Relaxed structures: BaCa

Films of BaCa with (110) faces were cut to different thicknesses. Each has the bulk's composition, and bare surfaces. The in-plane lattice was held at the bulk's, and all atoms relaxed.

The (110) surface of BaCa (Pm-3m), 9.8 Å film, relaxed in PBEsol (Quantum ESPRESSO):
6
Lattice="4.6268 0 0 0 6.5432 0 0 0 19.5488" pbc="T T F"
Ba 0 3.272 6.533
Ca 2.313 0 6.692
Ba 0 0 9.774
Ca 2.313 3.272 9.774
Ca 2.313 0 12.857
Ba 0 3.272 13.015

The (110) surface of BaCa (Pm-3m), 13.1 Å film, relaxed in PBEsol (Quantum ESPRESSO):
8
Lattice="4.6268 0 0 0 6.5432 0 0 0 22.8232" pbc="T T F"
Ba 0 3.272 6.344
Ca 2.313 0 6.858
Ca 2.313 3.272 9.529
Ba 0 0 9.963
Ba 0 3.272 12.861
Ca 2.313 0 13.294
Ca 2.313 3.272 15.965
Ba 0 0 16.479

The (110) surface of BaCa (Pm-3m), 16.4 Å film, relaxed in PBEsol (Quantum ESPRESSO):
10
Lattice="4.6268 0 0 0 6.5432 0 0 0 26.0976" pbc="T T F"
Ba 0 3.272 6.483
Ca 2.313 0 6.763
Ca 2.313 3.272 9.706
Ba 0 0 9.834
Ca 2.313 0 13.049
Ba 0 3.272 13.049
Ba 0 0 16.263
Ca 2.313 3.272 16.391
Ca 2.313 0 19.334
Ba 0 3.272 19.615

The (110) surface of BaCa (Pm-3m), 19.6 Å film, relaxed in PBEsol (Quantum ESPRESSO):
12
Lattice="4.6268 0 0 0 6.5432 0 0 0 29.372" pbc="T T F"
Ba 0 3.272 6.397
Ca 2.313 0 6.821
Ca 2.313 3.272 9.599
Ba 0 0 9.908
Ba 0 3.272 12.923
Ca 2.313 0 13.201
Ca 2.313 3.272 16.171
Ba 0 0 16.449
Ba 0 3.272 19.464
Ca 2.313 0 19.773
Ca 2.313 3.272 22.551
Ba 0 0 22.975
